Relaxed structures: NbC

In NbC, a fraction x of the Nb atoms was replaced by W. Every composition used one cell of 16 atoms with 8 of these sites, and the atoms and the lattice relaxed.

NbC (Fm-3m), relaxed in RPBE (VASP):
{"group": "Fm-3m", "cell": {"a": 4.525}, "sites": [["C", "4b", 0, 0, 0.5], ["Nb", "4a", 0, 0, 0]]}

Nb5W3C8 (I4/mmm), unstable to distortion according to a learned potential, relaxed in RPBE (VASP):
{"group": "I4/mmm", "cell": {"a": 6.323, "c": 8.941}, "sites": [["C", "4d", 0, 0.5, 0.25], ["C", "4e", 0, 0, 0.2472], ["C", "8h", 0.2467, 0.2467, 0], ["Nb", "2b", 0, 0, 0.5], ["Nb", "8f", 0.25, 0.25, 0.25], ["W", "2a", 0, 0, 0], ["W", "4c", 0, 0.5, 0]]}

NbWC2 (P4/mmm), relaxed in RPBE (VASP):
{"group": "P4/mmm", "cell": {"a": 3.149, "c": 4.453}, "sites": [["C", "1b", 0, 0, 0.5], ["C", "1c", 0.5, 0.5, 0], ["Nb", "1d", 0.5, 0.5, 0.5], ["W", "1a", 0, 0, 0]]}

NbW7C8 (Fm-3m), unstable to distortion according to a learned potential, relaxed in RPBE (VASP):
{"group": "Fm-3m", "cell": {"a": 8.816}, "sites": [["C", "8c", 0.25, 0.25, 0.25], ["C", "24e", 0, 0, 0.2469], ["Nb", "4b", 0, 0, 0.5], ["W", "4a", 0, 0, 0], ["W", "24d", 0, 0.25, 0.25]]}

WC (Fm-3m), relaxed in RPBE (VASP):
{"group": "Fm-3m", "cell": {"a": 4.394}, "sites": [["C", "4b", 0, 0, 0.5], ["W", "4a", 0, 0, 0]]}
